Relaxed structures: AgIn

In AgIn, every In atom was replaced by Al or Sn. Each began in the structure of AgIn, and the atoms and the lattice relaxed within its symmetry.

AgIn (P4/mmm), unstable to distortion according to a learned potential, relaxed in PBEsol (Quantum ESPRESSO):
{"group": "P4/mmm", "cell": {"a": 3.061, "c": 4.159}, "sites": [["Ag", "1d", 0.5, 0.5, 0.5], ["In", "1a", 0, 0, 0]]}

AgAl (P4/mmm), held on the lattice of AgIn, relaxed in PBEsol (Quantum ESPRESSO):
{"group": "P4/mmm", "cell": {"a": 3.06, "c": 4.16}, "sites": [["Ag", "1d", 0.5, 0.5, 0.5], ["Al", "1a", 0, 0, 0]]}
